Relaxed structures: GaAlO3

In GaAlO3, one Al atom in 8 was replaced by Ge or Pb. All runs used one cell of 40 atoms, in which the atoms and the lattice relaxed.

Ge substituting for Al in GaAlO3 (R3c), 1 in 8, relaxed in PBEsol (VASP):
{"group": "R3", "cell": {"a": 9.857, "c": 13.284}, "sites": [["Al", "3a", 0, 0, 0.8496], ["Al", "9b", 0.0003, 0.5008, 0.8511], ["Al", "9b", 0.0007, 0.5008, 0.3509], ["Ga", "3a", 0, 0, 0.1398], ["Ga", "3a", 0, 0, 0.6406], ["Ga", "9b", 0.0045, 0.5023, 0.6408], ["Ga", "9b", 0.1675, 0.338, 0.4757], ["Ge", "3a", 0, 0, 0.3552], ["O", "9b", 0.0051, 0.1589, 0.2491], ["O", "9b", 0.0083, 0.3526, 0.7514], ["O", "9b", 0.0092, 0.6572, 0.2543], ["O", "9b", 0.0096, 0.8246, 0.0858], ["O", "9b", 0.0102, 0.1859, 0.5855], ["O", "9b", 0.0111, 0.8547, 0.753], ["O", "9b", 0.166, 0.6851, 0.0882], ["O", "9b", 0.1765, 0.0215, 0.9191]]}

Pb substituting for Al in GaAlO3 (R3c), 1 in 8, spin-polarized, relaxed in PBEsol (VASP):
{"group": "R3", "cell": {"a": 9.95, "c": 13.391}, "sites": [["Al", "3a", 0, 0, 0.8485], ["Al", "9b", 0.0039, 0.5049, 0.8526], ["Al", "9b", 0.1653, 0.832, 0.685], ["Ga", "3a", 0, 0, 0.1419], ["Ga", "3a", 0, 0, 0.6409], ["Ga", "9b", 0.0089, 0.504, 0.6412], ["Ga", "9b", 0.169, 0.3438, 0.4774], ["O", "9b", 0.0003, 0.1627, 0.2439], ["O", "9b", 0.0052, 0.3506, 0.7482], ["O", "9b", 0.0061, 0.6552, 0.2562], ["O", "9b", 0.0068, 0.8289, 0.0845], ["O", "9b", 0.0101, 0.184, 0.5827], ["O", "9b", 0.0131, 0.8576, 0.7525], ["O", "9b", 0.1404, 0.6856, 0.0912], ["O", "9b", 0.1763, 0.0221, 0.9175], ["Pb", "3a", 0, 0, 0.3698]]}
